Relaxed structures: WHf2SiO8

In WHf2SiO8, every Hf atom was replaced by C or Ti. Each began in the structure of WHf2SiO8, and the atoms and the lattice relaxed within its symmetry.

WC2SiO8 (Pm), unstable to distortion according to a learned potential, relaxed in PBEsol (VASP):
{"group": "Pm", "cell": {"a": 5.228, "b": 2.501, "c": 10.026, "beta": 95.88}, "sites": [["C", "1a", 0.2068, 0, 0.0242], ["C", "1b", 0.6238, 0.5, 0.7267], ["O", "1a", 0.0836, 0, 0.618], ["O", "1a", 0.2721, 0, 0.1515], ["O", "1a", 0.6463, 0, 0.8068], ["O", "1a", 0.7918, 0, 0.3735], ["O", "1b", 0.1798, 0.5, 0.957], ["O", "1b", 0.2334, 0.5, 0.3894], ["O", "1b", 0.5878, 0.5, 0.6087], ["O", "1b", 0.7238, 0.5, 0.1195], ["Si", "1a", 0.0895, 0, 0.4641], ["W", "1b", 0.5613, 0.5, 0.2607]]}

WTi2SiO8 (Pm), relaxed in PBEsol (VASP):
{"group": "Pm", "cell": {"a": 4.586, "b": 2.82, "c": 9.208, "beta": 90.55}, "sites": [["O", "1a", 0.2776, 0, 0.8491], ["O", "1a", 0.2894, 0, 0.3638], ["O", "1a", 0.6874, 0, 0.1602], ["O", "1a", 0.7379, 0, 0.631], ["O", "1b", 0.1905, 0.5, 0.1027], ["O", "1b", 0.1934, 0.5, 0.588], ["O", "1b", 0.7812, 0.5, 0.8979], ["O", "1b", 0.829, 0.5, 0.4079], ["Si", "1a", 0.0075, 0, 0.492], ["Ti", "1a", 0.9994, 0, 0.0067], ["Ti", "1b", 0.503, 0.5, 0.2617], ["W", "1b", 0.5037, 0.5, 0.739]]}

WTi2SiO8 (Pm), held on the lattice of WHf2SiO8, relaxed in r2SCAN (VASP):
{"group": "Pm", "cell": {"a": 4.684, "b": 2.991, "c": 9.393, "beta": 90.09}, "sites": [["O", "1a", 0.2837, 0, 0.6338], ["O", "1a", 0.2891, 0, 0.1549], ["O", "1a", 0.669, 0, 0.8298], ["O", "1a", 0.7364, 0, 0.3698], ["O", "1b", 0.1735, 0.5, 0.9052], ["O", "1b", 0.1949, 0.5, 0.4106], ["O", "1b", 0.7821, 0.5, 0.1077], ["O", "1b", 0.8296, 0.5, 0.5887], ["Si", "1a", 0.0098, 0, 0.5053], ["Ti", "1a", 0.0112, 0, 0.9997], ["Ti", "1b", 0.5102, 0.5, 0.7321], ["W", "1b", 0.5105, 0.5, 0.2623]]}

WTi2SiO8 (Pm), held on the lattice of WHf2SiO8, relaxed in PBEsol (VASP):
{"group": "Pm", "cell": {"a": 4.692, "b": 2.983, "c": 9.375, "beta": 90.01}, "sites": [["O", "1a", 0.2853, 0, 0.3655], ["O", "1a", 0.2893, 0, 0.8453], ["O", "1a", 0.6695, 0, 0.1699], ["O", "1a", 0.7324, 0, 0.6307], ["O", "1b", 0.1733, 0.5, 0.0939], ["O", "1b", 0.1937, 0.5, 0.59], ["O", "1b", 0.7825, 0.5, 0.8918], ["O", "1b", 0.8292, 0.5, 0.4108], ["Si", "1a", 0.0107, 0, 0.4949], ["Ti", "1a", 0.0115, 0, 0.0006], ["Ti", "1b", 0.5125, 0.5, 0.2682], ["W", "1b", 0.5103, 0.5, 0.7384]]}
